Computed properties of Pb3Si13 (R3m)

Pb3Si13 was modelled from Sn3Si13 (R3m; itself made from Si by substitution) by replacing Sn by Pb.

How was it computed?
We optimised the atoms and lattice with plane-wave r2SCAN in VASP, keeping the symmetry. For comparison we relaxed it with PBEsol (VASP) and the machine-learned potential PET-OMat-S.

Computing times, on virtual CPUs of a shared Intel Xeon server
Method | k-points | One run
r2SCAN (VASP) | 8×8×8 | 4 min on 12 CPUs
PBEsol (VASP) | 8×8×8 | 3.9 min on 8 CPUs
r2SCAN-L (VASP) | 8×8×8 | 4.1 min on 6 CPUs
HSE06 (VASP) | 5×5×5 | 1.8 h on 16 CPUs
PET-OMat-S | n/a | under 1 s on 1 CPU
One run is the wall time to compute the 16-atom cell from scratch, at fixed geometry with those k-points, plus any analysis of its bands, orbitals and charges, which differs between methods.

The density of states is a broadened average over interpolated bands, and can be 20% or more from the value at the Fermi level itself.

Where are the atoms?
The crystal is trigonal (R3m). Its primitive cell in extended XYZ format, in Å:
16
Lattice="-4.0214 0 0 2.0107 -3.4826 0 2.0107 1.1609 26.551" pbc="T T T"
Si 0 -2.322 1.397
Si -2.011 -1.161 5.848
Si 0 0 5.145
Si 0 -2.322 8.915
Si -2.011 -1.161 8.211
Si 0 0 12.67
Si 2.011 -1.161 15.73
Si 0 0 15.003
Si 2.011 -1.161 18.063
Si 0 0 22.528
Si 0 -2.322 21.816
Si 2.011 -1.161 25.614
Si 0 0 24.891
Pb 0 0 2.484
Pb 0 -2.322 11.578
Pb 0 -2.322 19.154

What is known of its stability?
At 0 K, PET-OMat-S finds no imaginary vibration in a supercell of 64 atoms. In r2SCAN it is unstable against its elements.

What does the calculation predict?
Property | r2SCAN | PBEsol | PET-OMat-S
Formation energy (eV/atom) | 0.255 | 0.260 | 0.271
Volume per atom (Å³) | 23.24 | 23.05 | 23.78
Bulk modulus (GPa) | n/a | n/a | 64
Density of states within 0.4 eV of E_F (states/eV per atom) | 0.13 | 0.17 | n/a

It has no band gap in r2SCAN, and the states at the Fermi level are mainly Si p and Si s.